Relaxed structures: BS

In BS, every S atom was replaced by Se or Te. Each began in the structure of BS, and the atoms and the lattice relaxed within its symmetry.

BS (P-3m1), relaxed in rev-vdW-DF2 (Quantum ESPRESSO):
{"group": "P-3m1", "cell": {"a": 3.057, "c": 6.856}, "sites": [["B", "2c", 0, 0, 0.124], ["S", "2d", "1/3", "2/3", 0.2473]]}

BSe (P-3m1), held on the lattice of BS, relaxed in rev-vdW-DF2 (Quantum ESPRESSO):
{"group": "P-3m1", "cell": {"a": 3.057, "c": 6.857}, "sites": [["B", "2c", 0, 0, 0.1218], ["Se", "2d", "1/3", "2/3", 0.2622]]}
